Relaxed structures: BaSrZr2O6

In BaSrZr2O6, every Sr atom was replaced by Ca or Pb. Each began in the structure of BaSrZr2O6, and the atoms and the lattice relaxed within its symmetry.

BaPbZr2O6 (P4/mmm), unstable to distortion according to a learned potential, relaxed in PBE (GPAW):
{"group": "P4/mmm", "cell": {"a": 4.202, "c": 8.398}, "sites": [["Ba", "1a", 0, 0, 0], ["O", "1c", 0.5, 0.5, 0], ["O", "1d", 0.5, 0.5, 0.5], ["O", "4i", 0, 0.5, 0.2514], ["Pb", "1b", 0, 0, 0.5], ["Zr", "2h", 0.5, 0.5, 0.2527]]}

BaCaZr2O6 (P4/mmm), held on the lattice of BaSrZr2O6, relaxed in PBE (GPAW):
{"group": "P4/mmm", "cell": {"a": 4.194, "c": 8.388}, "sites": [["Ba", "1a", 0, 0, 0], ["Ca", "1b", 0, 0, 0.5], ["O", "1c", 0.5, 0.5, 0], ["O", "1d", 0.5, 0.5, 0.5], ["O", "4i", 0, 0.5, 0.2609], ["Zr", "2h", 0.5, 0.5, 0.256]]}
